Relaxed structures: HfCr4Al3

In HfCr4Al3, every Al atom was replaced by Zn, Ga or In. Each began in the structure of HfCr4Al3, and the atoms and the lattice relaxed within its symmetry.

HfCr4Zn3 (P4/mmm), spin-polarized, not the ground state, relaxed in r2SCAN:
{"group": "P4/mmm", "cell": {"a": 3.116, "c": 12.715}, "sites": [["Cr", "2h", 0.5, 0.5, 0.1406], ["Cr", "2h", 0.5, 0.5, 0.3797], ["Hf", "1a", 0, 0, 0], ["Zn", "1b", 0, 0, 0.5], ["Zn", "2g", 0, 0, 0.2575]]}

HfCr4Ga3 (P4/mmm), spin-polarized, relaxed in r2SCAN:
{"group": "P4/mmm", "cell": {"a": 3.122, "c": 12.28}, "sites": [["Cr", "2h", 0.5, 0.5, 0.1384], ["Cr", "2h", 0.5, 0.5, 0.379], ["Ga", "1b", 0, 0, 0.5], ["Ga", "2g", 0, 0, 0.2519], ["Hf", "1a", 0, 0, 0]]}

HfCr4In3 (P4/mmm), spin-polarized, relaxed in HSE06 (doubtful):
{"group": "P4/mmm", "cell": {"a": 3.274, "c": 14.48}, "sites": [["Cr", "2h", 0.5, 0.5, 0.1257], ["Cr", "2h", 0.5, 0.5, 0.3752], ["Hf", "1a", 0, 0, 0], ["In", "1b", 0, 0, 0.5], ["In", "2g", 0, 0, 0.248]]}

HfCr4Zn3 (P4/mmm), held on the lattice of HfCr4Al3, spin-polarized, relaxed in PBEsol:
{"group": "P4/mmm", "cell": {"a": 3.068, "c": 12.209}, "sites": [["Cr", "2h", 0.5, 0.5, 0.1376], ["Cr", "2h", 0.5, 0.5, 0.3776], ["Hf", "1a", 0, 0, 0], ["Zn", "1b", 0, 0, 0.5], ["Zn", "2g", 0, 0, 0.2556]]}

HfCr4Zn3 (P4/mmm), held on the lattice of HfCr4Al3, spin-polarized, relaxed in r2SCAN:
{"group": "P4/mmm", "cell": {"a": 3.097, "c": 12.418}, "sites": [["Cr", "2h", 0.5, 0.5, 0.1402], ["Cr", "2h", 0.5, 0.5, 0.3795], ["Hf", "1a", 0, 0, 0], ["Zn", "1b", 0, 0, 0.5], ["Zn", "2g", 0, 0, 0.2572]]}
